Relaxed structures: CuAlSeTe

In CuAlSeTe, a fraction x of the Al atoms was replaced by Ga. Every composition used one cell of 8 atoms with 2 of these sites, and the atoms and the lattice relaxed.

CuAlSeTe (I212121), relaxed in PBEsol+D3(BJ) (GPAW):
{"group": "I2_12_12_1", "cell": {"a": 5.72, "b": 5.742, "c": 11.345}, "sites": [["Al", "4c", 0, 0.25, 0.134], ["Cu", "4c", 0, 0.25, 0.637], ["Se", "4a", 0.249, 0.5, 0.75], ["Te", "4b", 0.25, 0.014, 0.5]]}

CuAlSeTe (I212121), relaxed in r2SCAN+D4 (our DFT code):
{"group": "I2_12_12_1", "cell": {"a": 5.807, "b": 5.808, "c": 11.454}, "sites": [["Al", "4c", 0, 0.25, 0.6159], ["Cu", "4c", 0, 0.25, 0.1134], ["Se", "4b", 0.25, 0.4954, 0.5], ["Te", "4a", 0.2403, 0, 0.25]]}

CuAlSeTe (I212121), relaxed in SCAN+rVV10 (VASP):
{"group": "I2_12_12_1", "cell": {"a": 5.794, "b": 5.801, "c": 11.437}, "sites": [["Al", "4c", 0, 0.25, 0.1342], ["Cu", "4c", 0, 0.25, 0.6352], ["Se", "4a", 0.2468, 0.5, 0.25], ["Te", "4b", 0.25, 0.0118, 0.5]]}

CuAlSeTe (I212121), relaxed in HSEsol+SOC (our DFT code):
{"group": "I2_12_12_1", "cell": {"a": 5.793, "b": 5.804, "c": 11.413}, "sites": [["Al", "4c", 0, 0.25, 0.6161], ["Cu", "4c", 0, 0.25, 0.1132], ["Se", "4b", 0.25, 0.4937, 0.5], ["Te", "4a", 0.2412, 0, 0.25]]}

Cu2AlGaSe2Te2 (C2), relaxed in HSE06 (our DFT code):
{"group": "C2", "cell": {"a": 8.299, "b": 11.521, "c": 5.85, "beta": 134.79}, "sites": [["Al", "2a", 0, 0.1345, 0], ["Cu", "2a", 0, 0.6355, 0], ["Cu", "2b", 0, 0.8619, 0.5], ["Ga", "2b", 0, 0.3691, 0.5], ["Se", "4c", 0.2417, 0.249, 0.992], ["Te", "4c", 0.2475, 0.0004, 0.5059]]}

Cu2AlGaSe2Te2 (C2), relaxed in PBEsol+D3(BJ) (GPAW):
{"group": "C2", "cell": {"a": 8.107, "b": 11.363, "c": 5.731, "beta": 134.96}, "sites": [["Al", "2a", 0, 0.115, 0], ["Cu", "2a", 0, 0.6141, 0], ["Cu", "2b", 0, 0.8893, 0.5], ["Ga", "2b", 0, 0.3801, 0.5], ["Se", "4c", 0.2496, 0.5011, 0.0024], ["Te", "4c", 0.2331, 0.7497, 0.4864]]}

Cu2AlGaSe2Te2 (C2), relaxed in r2SCAN+D4 (our DFT code):
{"group": "C2", "cell": {"a": 8.211, "b": 11.468, "c": 5.801, "beta": 134.93}, "sites": [["Al", "2a", 0, 0.1349, 0], ["Cu", "2a", 0, 0.6359, 0], ["Cu", "2b", 0, 0.8613, 0.5], ["Ga", "2b", 0, 0.3692, 0.5], ["Se", "4c", 0.2476, 0.249, 0.9977], ["Te", "4c", 0.2473, 0.0003, 0.5099]]}

Cu2AlGaSe2Te2 (C2), relaxed in SCAN+rVV10 (VASP):
{"group": "C2", "cell": {"a": 8.189, "b": 11.467, "c": 5.79, "beta": 134.95}, "sites": [["Al", "2a", 0, 0.1349, 0], ["Cu", "2a", 0, 0.635, 0], ["Cu", "2b", 0, 0.8616, 0.5], ["Ga", "2b", 0, 0.37, 0.5], ["Se", "4c", 0.2491, 0.2489, 0.9993], ["Te", "4c", 0.2467, 0.0004, 0.5124]]}

Cu2AlGaSe2Te2 (C2), relaxed in HSEsol+SOC (our DFT code):
{"group": "C2", "cell": {"a": 8.195, "b": 11.423, "c": 5.784, "beta": 134.87}, "sites": [["Al", "2a", 0, 0.1346, 0], ["Cu", "2a", 0, 0.6362, 0], ["Cu", "2b", 0, 0.8612, 0.5], ["Ga", "2b", 0, 0.3692, 0.5], ["Se", "4c", 0.2451, 0.2492, 0.9946], ["Te", "4c", 0.2478, 0.0002, 0.509]]}

Cu2AlGaSe2Te2 (C2), relaxed in LDA (CP2K):
{"group": "C2", "cell": {"a": 8.139, "b": 11.418, "c": 5.754, "beta": 134.97}, "sites": [["Al", "2a", 0, 0.1154, 0], ["Cu", "2a", 0, 0.6128, 0], ["Cu", "2b", 0, 0.8899, 0.5], ["Ga", "2b", 0, 0.3809, 0.5], ["Se", "4c", 0.2498, 0.001, 0.9979], ["Te", "4c", 0.2349, 0.7495, 0.4878]]}

CuGaSeTe (I212121), relaxed in PBEsol+D3(BJ) (GPAW):
{"group": "I2_12_12_1", "cell": {"a": 5.727, "b": 5.742, "c": 11.388}, "sites": [["Cu", "4c", 0, 0.25, 0.1121], ["Ga", "4c", 0, 0.25, 0.6189], ["Se", "4b", 0.25, 0.4952, 0], ["Te", "4a", 0.2305, 0, 0.25]]}

CuGaSeTe (I212121), relaxed in r2SCAN+D4 (our DFT code):
{"group": "I2_12_12_1", "cell": {"a": 5.793, "b": 5.818, "c": 11.488}, "sites": [["Cu", "4c", 0, 0.25, 0.1123], ["Ga", "4c", 0, 0.25, 0.6183], ["Se", "4b", 0.25, 0.4999, 0.5], ["Te", "4a", 0.2348, 0, 0.25]]}

CuGaSeTe (I212121), relaxed in SCAN+rVV10 (VASP):
{"group": "I2_12_12_1", "cell": {"a": 5.784, "b": 5.801, "c": 11.485}, "sites": [["Cu", "4c", 0, 0.25, 0.112], ["Ga", "4c", 0, 0.25, 0.6189], ["Se", "4b", 0.25, 0.4984, 0], ["Te", "4a", 0.2312, 0, 0.25]]}

CuGaSeTe (I212121), relaxed in HSEsol+SOC (our DFT code):
{"group": "I2_12_12_1", "cell": {"a": 5.774, "b": 5.811, "c": 11.434}, "sites": [["Cu", "4c", 0, 0.25, 0.1121], ["Ga", "4c", 0, 0.25, 0.6184], ["Se", "4b", 0.25, 0.4964, 0.5], ["Te", "4a", 0.2369, 0, 0.25]]}
